Relaxed structures: HfNb3In2

Biaxial strain was applied to HfNb3In2 in the (001) plane. Positive strain is tensile. Indices refer to the conventional cell of the ordered crystal (P1). The atoms and the rest of the lattice relaxed, so that the only stress is the imposed one.

HfNb3In2 (P1), relaxed in PBEsol:
12
Lattice="1.5055 -5.6454 0 5.8424 -0.0001 0 1.2736 1.2679 6.9698" pbc="T T T"
Nb 6.626 -5.08 1.145
Hf 2.786 -2.139 1.073
In 3.701 -4.924 1.314
In 5.703 -2.295 1.293
Nb 1.753 -3.632 3.296
Nb 3.959 -0.76 3.37
Hf 6.857 -0.779 3.567
Nb 4.676 -3.587 3.708
In 2.756 -2.234 5.638
In 5.085 0.695 5.65
Nb 5.667 -2.173 5.845
Nb 2.16 0.641 5.921

HfNb3In2 (P1), relaxed in HSE06:
12
Lattice="1.5006 -5.7039 -0.0501 5.8918 0.0182 -0.0444 1.2353 1.334 6.9963" pbc="T T T"
Nb 6.629 -5.078 1.109
Hf 2.732 -2.107 1.064
In 5.678 -2.277 1.223
In 3.684 -4.916 1.25
Nb 1.716 -3.645 3.244
Nb 3.951 -0.713 3.415
Hf 6.885 -0.75 3.493
Nb 4.689 -3.598 3.669
In 2.716 -2.294 5.628
In 5.189 0.783 5.654
Nb 5.642 -2.141 5.773
Nb 2.255 0.627 5.887

HfNb3In2 (P1), -1% biaxial strain in the (001) plane, relaxed in r2SCAN:
12
Lattice="1.4934 -5.6446 -0.0442 5.8346 0.0104 -0.0425 1.2222 1.3128 7.0867" pbc="T T T"
Nb 6.567 -5.033 1.075
Hf 2.717 -2.088 1.058
In 3.647 -4.877 1.291
In 5.637 -2.254 1.271
Nb 1.71 -3.606 3.306
Nb 3.92 -0.724 3.414
Hf 6.822 -0.751 3.565
Nb 4.646 -3.565 3.718
In 2.727 -2.246 5.69
In 5.093 0.733 5.707
Nb 5.635 -2.14 5.901
Nb 2.18 0.623 6.003

HfNb3In2 (P1), -1% biaxial strain in the (001) plane, relaxed in PBEsol:
12
Lattice="1.4905 -5.589 -0.0076 5.784 -0.0001 -0.0082 1.2506 1.2624 7.0352" pbc="T T T"
Nb 6.553 -5.024 1.123
Hf 2.743 -2.105 1.067
In 3.657 -4.864 1.324
In 5.634 -2.268 1.306
Nb 1.731 -3.591 3.315
Nb 3.913 -0.75 3.392
Hf 6.784 -0.768 3.596
Nb 4.625 -3.548 3.736
In 2.727 -2.218 5.679
In 5.033 0.695 5.688
Nb 5.61 -2.142 5.906
Nb 2.139 0.623 5.984

HfNb3In2 (P1), -1% biaxial strain in the (001) plane, relaxed in HSE06:
12
Lattice="1.4866 -5.6466 -0.0481 5.8331 0.017 -0.0437 1.2216 1.3197 7.0578" pbc="T T T"
Nb 6.57 -5.029 1.098
Hf 2.699 -2.08 1.064
In 5.619 -2.256 1.248
In 3.652 -4.863 1.274
Nb 1.698 -3.609 3.269
Nb 3.913 -0.709 3.435
Hf 6.817 -0.742 3.535
Nb 4.645 -3.562 3.708
In 2.689 -2.276 5.67
In 5.133 0.775 5.694
Nb 5.585 -2.116 5.845
Nb 2.228 0.609 5.955

HfNb3In2 (P1), -2% biaxial strain in the (001) plane, relaxed in r2SCAN:
12
Lattice="1.4783 -5.5876 -0.0484 5.7757 0.0103 -0.0484 1.2006 1.3044 7.1503" pbc="T T T"
Nb 6.496 -4.978 1.051
Hf 2.679 -2.059 1.053
In 3.605 -4.821 1.308
In 5.572 -2.226 1.29
Nb 1.688 -3.566 3.329
Nb 3.876 -0.717 3.434
Hf 6.749 -0.741 3.599
Nb 4.595 -3.527 3.748
In 2.701 -2.225 5.728
In 5.035 0.726 5.744
Nb 5.58 -2.115 5.971
Nb 2.153 0.611 6.065

HfNb3In2 (P1), -2% biaxial strain in the (001) plane, relaxed in PBEsol:
12
Lattice="1.4754 -5.5325 -0.0174 5.7256 -0.0001 -0.0188 1.2241 1.2593 7.0992" pbc="T T T"
Nb 6.477 -4.965 1.093
Hf 2.7 -2.07 1.057
In 3.609 -4.804 1.334
In 5.564 -2.237 1.319
Nb 1.707 -3.548 3.334
Nb 3.866 -0.739 3.412
Hf 6.708 -0.757 3.622
Nb 4.572 -3.508 3.759
In 2.7 -2.199 5.714
In 4.978 0.692 5.722
Nb 5.555 -2.114 5.968
Nb 2.116 0.608 6.045

HfNb3In2 (P1), -2% biaxial strain in the (001) plane, relaxed in HSE06:
12
Lattice="1.4716 -5.5895 -0.0476 5.7742 0.0168 -0.0451 1.2056 1.3069 7.1213" pbc="T T T"
Nb 6.506 -4.978 1.08
Hf 2.666 -2.053 1.063
In 3.617 -4.811 1.298
In 5.557 -2.232 1.272
Nb 1.678 -3.572 3.294
Nb 3.873 -0.704 3.456
Hf 6.746 -0.734 3.575
Nb 4.597 -3.524 3.744
In 2.66 -2.257 5.71
In 5.077 0.768 5.734
Nb 5.527 -2.09 5.922
Nb 2.203 0.594 6.023

HfNb3In2 (P1), -3% biaxial strain in the (001) plane, relaxed in r2SCAN:
12
Lattice="1.4629 -5.5303 -0.0599 5.7164 0.0104 -0.0614 1.1706 1.3028 7.214" pbc="T T T"
Nb 6.412 -4.915 1.011
Hf 2.636 -2.025 1.043
In 3.551 -4.762 1.317
In 5.501 -2.19 1.301
Nb 1.659 -3.521 3.349
Nb 3.826 -0.704 3.448
Hf 6.671 -0.728 3.624
Nb 4.539 -3.486 3.768
In 2.676 -2.2 5.761
In 4.975 0.718 5.773
Nb 5.528 -2.091 6.037
Nb 2.124 0.602 6.125

HfNb3In2 (P1), -3% biaxial strain in the (001) plane, relaxed in PBEsol:
12
Lattice="1.4604 -5.476 -0.0601 5.6671 -0.0001 -0.0628 1.1558 1.2874 7.1632" pbc="T T T"
Nb 6.35 -4.872 0.994
Hf 2.623 -2.011 1.026
In 3.515 -4.724 1.307
In 5.464 -2.171 1.294
Nb 1.653 -3.486 3.332
Nb 3.793 -0.705 3.404
Hf 6.615 -0.732 3.608
Nb 4.505 -3.459 3.739
In 2.677 -2.166 5.72
In 4.913 0.683 5.728
Nb 5.509 -2.093 6.001
Nb 2.084 0.604 6.089

HfNb3In2 (P1), -3% biaxial strain in the (001) plane, relaxed in HSE06:
12
Lattice="1.4561 -5.5321 -0.0489 5.7148 0.017 -0.0477 1.1888 1.2954 7.1844" pbc="T T T"
Nb 6.439 -4.924 1.059
Hf 2.632 -2.026 1.062
In 3.579 -4.758 1.32
In 5.495 -2.206 1.295
Nb 1.66 -3.534 3.319
Nb 3.832 -0.699 3.477
Hf 6.675 -0.726 3.613
Nb 4.546 -3.485 3.778
In 2.633 -2.237 5.75
In 5.02 0.76 5.772
Nb 5.47 -2.065 5.998
Nb 2.178 0.581 6.087

HfNb3In2 (P1), -3% biaxial strain in the (001) plane, other dimensions held, relaxed in r2SCAN:
12
Lattice="1.4632 -5.5306 -0.0424 5.7167 0.0102 -0.0397 1.1996 1.2859 7.0226" pbc="T T T"
Nb 6.43 -4.93 1.04
Hf 2.664 -2.045 1.038
In 3.57 -4.78 1.281
In 5.526 -2.204 1.268
Nb 1.681 -3.531 3.283
Nb 3.84 -0.714 3.383
Hf 6.685 -0.735 3.541
Nb 4.552 -3.493 3.678
In 2.685 -2.203 5.642
In 4.982 0.717 5.656
Nb 5.536 -2.091 5.872
Nb 2.127 0.601 5.962

HfNb3In2 (P1), -3% biaxial strain in the (001) plane, other dimensions held, relaxed in PBEsol:
12
Lattice="1.4604 -5.4761 0 5.6671 -0.0001 0 1.2354 1.2299 6.9698" pbc="T T T"
Nb 6.42 -4.924 1.104
Hf 2.694 -2.066 1.05
In 3.583 -4.772 1.319
In 5.528 -2.22 1.308
Nb 1.706 -3.518 3.293
Nb 3.835 -0.742 3.369
Hf 6.651 -0.756 3.577
Nb 4.536 -3.48 3.702
In 2.684 -2.182 5.636
In 4.933 0.682 5.642
Nb 5.511 -2.094 5.879
Nb 2.098 0.595 5.94

HfNb3In2 (P1), -3% biaxial strain in the (001) plane, other dimensions held, relaxed in HSE06:
12
Lattice="1.4566 -5.5325 -0.0458 5.7153 0.0166 -0.04 1.2002 1.2924 6.9972" pbc="T T T"
Hf 2.649 -2.038 1.046
Nb 6.437 -4.927 1.058
In 5.509 -2.207 1.249
In 3.579 -4.769 1.268
Nb 1.671 -3.533 3.249
Nb 3.837 -0.702 3.399
Hf 6.68 -0.726 3.515
Nb 4.55 -3.489 3.671
In 2.648 -2.229 5.621
In 5.015 0.758 5.644
Nb 5.49 -2.067 5.825
Nb 2.167 0.589 5.923
